Relaxed structures: SrSiO3

A uniaxial stress strained SrSiO3 along [110]. Positive strain is tensile. The atoms and the rest of the lattice relaxed, so that the only stress is the imposed one.

SrSiO3 (Pm-3m), -0.8% uniaxial strain along [110], relaxed in r2SCAN (VASP):
{"group": "Cmmm", "cell": {"a": 5.138, "b": 5.174, "c": 3.678}, "sites": [["O", "2b", 0, 0.5, 0], ["O", "4f", 0.25, 0.25, 0.5], ["Si", "2c", 0, 0.5, 0.5], ["Sr", "2a", 0, 0, 0]]}

SrSiO3 (Pm-3m), -0.8% uniaxial strain along [110], relaxed in PBEsol (VASP):
{"group": "Cmmm", "cell": {"a": 5.132, "b": 5.169, "c": 3.673}, "sites": [["O", "2b", 0, 0.5, 0], ["O", "4f", 0.25, 0.25, 0.5], ["Si", "2c", 0, 0.5, 0.5], ["Sr", "2a", 0, 0, 0]]}

SrSiO3 (Pm-3m), -0.8% uniaxial strain along [110], relaxed in LDA (SIESTA):
{"group": "Cmmm", "cell": {"a": 5.099, "b": 5.136, "c": 3.648}, "sites": [["O", "2b", 0, 0.5, 0], ["O", "4f", 0.25, 0.25, 0.5], ["Si", "2c", 0, 0.5, 0.5], ["Sr", "2a", 0, 0, 0]]}

SrSiO3 (Pm-3m), -1.6% uniaxial strain along [110], relaxed in r2SCAN (VASP):
{"group": "Cmmm", "cell": {"a": 5.097, "b": 5.169, "c": 3.695}, "sites": [["O", "2b", 0, 0.5, 0], ["O", "4f", 0.25, 0.25, 0.5], ["Si", "2c", 0, 0.5, 0.5], ["Sr", "2a", 0, 0, 0]]}

SrSiO3 (Pm-3m), -1.6% uniaxial strain along [110], relaxed in PBEsol (VASP):
{"group": "Cmmm", "cell": {"a": 5.09, "b": 5.165, "c": 3.688}, "sites": [["O", "2b", 0, 0.5, 0], ["O", "4f", 0.25, 0.25, 0.5], ["Si", "2c", 0, 0.5, 0.5], ["Sr", "2a", 0, 0, 0]]}

SrSiO3 (Pm-3m), -1.6% uniaxial strain along [110], relaxed in LDA (SIESTA):
{"group": "Cmmm", "cell": {"a": 5.057, "b": 5.132, "c": 3.662}, "sites": [["O", "2b", 0, 0.5, 0], ["O", "4f", 0.25, 0.25, 0.5], ["Si", "2c", 0, 0.5, 0.5], ["Sr", "2a", 0, 0, 0]]}

SrSiO3 (Pm-3m), -2.4% uniaxial strain along [110], relaxed in r2SCAN (VASP):
{"group": "Cmmm", "cell": {"a": 5.055, "b": 5.164, "c": 3.711}, "sites": [["O", "2b", 0, 0.5, 0], ["O", "4f", 0.25, 0.25, 0.5], ["Si", "2c", 0, 0.5, 0.5], ["Sr", "2a", 0, 0, 0]]}

SrSiO3 (Pm-3m), -2.4% uniaxial strain along [110], relaxed in PBEsol (VASP):
{"group": "Cmmm", "cell": {"a": 5.049, "b": 5.161, "c": 3.703}, "sites": [["O", "2b", 0, 0.5, 0], ["O", "4f", 0.25, 0.25, 0.5], ["Si", "2c", 0, 0.5, 0.5], ["Sr", "2a", 0, 0, 0]]}

SrSiO3 (Pm-3m), -2.4% uniaxial strain along [110], relaxed in LDA (SIESTA):
{"group": "Cmmm", "cell": {"a": 5.016, "b": 5.128, "c": 3.677}, "sites": [["O", "2b", 0, 0.5, 0], ["O", "4f", 0.25, 0.25, 0.5], ["Si", "2c", 0, 0.5, 0.5], ["Sr", "2a", 0, 0, 0]]}

SrSiO3 (Pm-3m), -2.4% uniaxial strain along [110], other dimensions held, relaxed in r2SCAN (VASP):
{"group": "Cmmm", "cell": {"a": 5.055, "b": 5.179, "c": 3.662}, "sites": [["O", "2b", 0, 0.5, 0], ["O", "4f", 0.25, 0.25, 0.5], ["Si", "2c", 0, 0.5, 0.5], ["Sr", "2a", 0, 0, 0]]}

SrSiO3 (Pm-3m), -2.4% uniaxial strain along [110], other dimensions held, relaxed in PBEsol (VASP):
{"group": "Cmmm", "cell": {"a": 5.049, "b": 5.173, "c": 3.658}, "sites": [["O", "2b", 0, 0.5, 0], ["O", "4f", 0.25, 0.25, 0.5], ["Si", "2c", 0, 0.5, 0.5], ["Sr", "2a", 0, 0, 0]]}

SrSiO3 (Pm-3m), -2.4% uniaxial strain along [110], other dimensions held, relaxed in LDA (SIESTA):
{"group": "Cmmm", "cell": {"a": 5.016, "b": 5.14, "c": 3.634}, "sites": [["O", "2b", 0, 0.5, 0], ["O", "4f", 0.25, 0.25, 0.5], ["Si", "2c", 0, 0.5, 0.5], ["Sr", "2a", 0, 0, 0]]}
